Relaxed structures: AuSe

In AuSe, one Se atom in 12 (site 1 of 2) was replaced by P, S or Br. All runs used one cell of 24 atoms, in which the atoms and the lattice relaxed.

AuSe (C2/m), relaxed in r2SCAN+D3(BJ):
{"group": "C2/m", "cell": {"a": 12.214, "b": 3.727, "c": 8.455, "beta": 102.46}, "sites": [["Au", "4i", 0.0372, 0, 0.2958], ["Au", "4i", 0.1507, 0.5, 0.0126], ["Se", "4i", 0.101, 0.5, 0.7181], ["Se", "4i", 0.175, 0.5, 0.3066]]}

AuSe (C2/m), relaxed in rVV10:
{"group": "C2/m", "cell": {"a": 12.285, "b": 3.823, "c": 8.547, "beta": 100.98}, "sites": [["Au", "4i", 0.0354, 0, 0.2999], ["Au", "4i", 0.1504, 0.5, 0.0121], ["Se", "4i", 0.1049, 0.5, 0.7166], ["Se", "4i", 0.175, 0.5, 0.3082]]}

P substituting for Se (site 1 of 2) in AuSe (C2/m), 1 in 12, relaxed in r2SCAN+D3(BJ):
24
Lattice="5.9735 5.6233 0.0105 -5.9735 5.6233 -0.0105 -1.7216 0 8.2634" pbc="T T T"
Au 1.798 1.847 0.097
Au 1.722 5.623 0.114
Au 1.798 9.4 0.097
P -1.584 5.623 2.239
Se -1.718 1.86 2.33
Se -1.718 9.386 2.33
Au -6.022 5.623 2.445
Au -0.112 3.741 2.474
Se -4.34 3.799 2.515
Se 1.485 5.623 2.547
Se -4.34 7.447 2.515
Au -0.112 7.506 2.474
Se 2.661 3.749 5.739
Se -3.31 5.623 5.726
Se 2.661 7.497 5.739
Au -1.665 3.749 5.802
Au 4.311 5.623 5.813
Au -1.665 7.498 5.802
Se -0.016 1.873 5.932
Se -0.025 5.623 5.946
Se -0.016 9.374 5.932
Au -3.503 1.859 8.162
Au -3.446 5.623 8.224
Au -3.503 9.387 8.162

P substituting for Se (site 1 of 2) in AuSe (C2/m), 1 in 12, relaxed in rVV10:
24
Lattice="6.0305 5.7556 0.0968 -6.0305 5.7556 -0.0968 -1.619 0 8.3817" pbc="T T T"
Au 1.814 1.884 0.122
Au 1.736 5.756 0.13
Au 1.814 9.628 0.122
P -1.634 5.756 2.266
Se -1.765 1.916 2.358
Au -6.1 5.756 2.434
Se -1.765 9.595 2.358
Au -0.126 3.84 2.543
Se -4.376 3.888 2.506
Se -4.376 7.623 2.506
Au -0.126 7.671 2.543
Se 1.522 5.756 2.62
Au -1.549 3.832 5.845
Se -3.232 5.756 5.77
Au -1.549 7.679 5.845
Se 2.789 3.842 5.869
Au 4.482 5.756 5.946
Se 2.789 7.669 5.869
Se 0.139 1.91 6.024
Se 0.125 5.756 6.032
Se 0.139 9.602 6.024
Au -3.417 1.903 8.26
Au -3.347 5.756 8.327
Au -3.417 9.608 8.26

S substituting for Se (site 1 of 2) in AuSe (C2/m), 1 in 12, relaxed in r2SCAN+D3(BJ):
24
Lattice="6.1152 5.5607 -0.0182 -6.1152 5.5607 0.0182 -1.7971 0 8.2349" pbc="T T T"
Au 1.807 1.836 0.11
Au 1.834 5.561 0.076
Au 1.807 9.285 0.11
Se -1.761 1.893 2.329
S -1.626 5.561 2.274
Se -1.761 9.228 2.329
Au -0.077 3.741 2.423
Au -0.077 7.381 2.423
Au -6.241 5.561 2.468
Se 1.636 5.561 2.506
Se -4.569 3.705 2.552
Se -4.569 7.416 2.552
Se 2.723 3.707 5.691
Se 2.723 7.415 5.691
Au -1.723 3.706 5.794
Se -3.394 5.561 5.754
Au 4.391 5.561 5.776
Au -1.723 7.415 5.794
Se -0.053 1.85 5.912
Se -0.057 5.561 5.881
Se -0.053 9.271 5.912
Au -3.627 1.874 8.135
Au -3.627 9.247 8.135
Au -3.549 5.561 8.191

S substituting for Se (site 1 of 2) in AuSe (C2/m), 1 in 12, relaxed in rVV10:
24
Lattice="6.1466 5.7039 0.0532 -6.1466 5.7039 -0.0532 -1.7099 0 8.3539" pbc="T T T"
Au 1.82 1.883 0.13
Au 1.846 5.704 0.09
Au 1.82 9.525 0.13
S -1.655 5.704 2.301
Se -1.791 1.939 2.361
Se -1.791 9.468 2.361
Au -0.08 3.841 2.49
Au -6.267 5.704 2.47
Au -0.08 7.567 2.49
Se -4.565 3.792 2.555
Se 1.675 5.704 2.573
Se -4.565 7.616 2.555
Au -1.637 3.8 5.841
Se 2.804 3.804 5.809
Se -3.345 5.704 5.803
Au -1.637 7.608 5.841
Se 2.804 7.604 5.809
Au 4.509 5.704 5.896
Se 0.067 1.895 6.003
Se 0.059 5.704 5.964
Se 0.067 9.512 6.003
Au -3.55 1.921 8.237
Au -3.55 9.487 8.237
Au -3.478 5.704 8.295

Br substituting for Se (site 1 of 2) in AuSe (C2/m), 1 in 12, relaxed in r2SCAN+D3(BJ):
24
Lattice="6.2228 5.5771 -0.0066 -6.2228 5.5771 0.0066 -1.8097 0 8.2378" pbc="T T T"
Au 1.851 1.872 0.081
Au 1.857 5.577 0.075
Au 1.851 9.282 0.081
Se -1.717 1.848 2.353
Au -0.014 3.693 2.447
Au -6.254 5.577 2.443
Br -1.845 5.577 2.369
Au -0.014 7.461 2.447
Se -1.717 9.307 2.353
Se -4.586 3.718 2.512
Se 1.667 5.577 2.5
Se -4.586 7.436 2.512
Se 2.791 3.717 5.733
Se -3.428 5.577 5.714
Se 2.791 7.437 5.733
Au -1.751 3.718 5.806
Au 4.464 5.577 5.803
Au -1.751 7.436 5.806
Se -0.083 1.86 5.894
Se -0.065 5.577 5.881
Se -0.083 9.294 5.894
Au -3.783 5.577 8.087
Au -3.656 1.855 8.165
Au -3.656 9.3 8.165

Br substituting for Se (site 1 of 2) in AuSe (C2/m), 1 in 12, relaxed in rVV10:
24
Lattice="6.216 5.738 0.0756 -6.216 5.738 -0.0756 -1.6989 0 8.3603" pbc="T T T"
Au 1.845 1.926 0.098
Au 1.848 5.738 0.098
Au 1.845 9.55 0.098
Se -1.747 1.903 2.387
Au -6.251 5.738 2.438
Br -1.873 5.738 2.396
Se -1.747 9.573 2.387
Se -4.549 3.826 2.502
Au -0.014 3.798 2.531
Se -4.549 7.651 2.502
Au -0.014 7.678 2.531
Se 1.695 5.738 2.579
Au -1.637 3.826 5.847
Se -3.346 5.738 5.752
Au -1.637 7.65 5.847
Se 2.86 3.824 5.867
Au 4.568 5.738 5.932
Se 2.86 7.652 5.867
Se 0.058 1.914 5.983
Se 0.08 5.738 5.976
Se 0.058 9.562 5.983
Au -3.659 5.738 8.179
Au -3.541 1.913 8.272
Au -3.541 9.563 8.272
